Crystal record: WTaRu2 (Fm-3m)

WTaRu2 was modelled from TiTaRu2 (Fm-3m) by replacing Ti by W.

Structure relaxed by PBEsol in a DFT program. Relaxed separately: the machine-learned potential PET-OMat-S and r2SCAN.

Computing times, on virtual CPUs of a shared Intel Xeon (Granite Rapids) server
Method | k-points | One run
PBEsol | 11×11×11 | 56 s on 1 CPU
r2SCAN | 11×11×11 | 78 s on 1 CPU
PET-OMat-S | n/a | under 1 s on 1 CPU
One run is the wall time to compute the 4-atom cell from scratch, at fixed geometry with those k-points, plus any analysis of its bands, orbitals and charges, which differs between methods.

A machine-learned potential finds that this structure, once disturbed, distorts and gains at least 161 meV per atom. The density of states is a broadened average over interpolated bands, and can be 20% or more from the value at the Fermi level itself. The Fermi velocity is from interpolated bands, which at times puts it 10 to 20% too low. The spins were started parallel, and another order may lie lower.

Formation energy (eV/atom): PBEsol gives 0.089, PET-OMat-S gives 0.073
Spin moment per atom (μB): PBEsol gives 0.08, r2SCAN gives 0.47
Volume per atom (Å³): PBEsol gives 15.10, PET-OMat-S gives 15.57
Density of states at E_F (states/eV per atom): PBEsol gives 1.94, r2SCAN gives 1.00
Mean Fermi velocity (10⁵ m/s): PBEsol gives 2.7, r2SCAN gives 3.3

It has no band gap in PBEsol, and the states at the Fermi level are mainly Ru d and W d.

At 0 K, PET-OMat-S finds it unstable against strain. In PBEsol it is unstable against its elements.

The crystal is cubic (Fm-3m). Its primitive cell in extended XYZ format, in Å:
4
Lattice="0 3.1139 3.1139 3.1139 0 3.1139 3.1139 3.1139 0" pbc="T T T"
W 3.114 3.114 3.114
Ru 4.671 4.671 4.671
Ru 1.557 1.557 1.557
Ta 0 0 0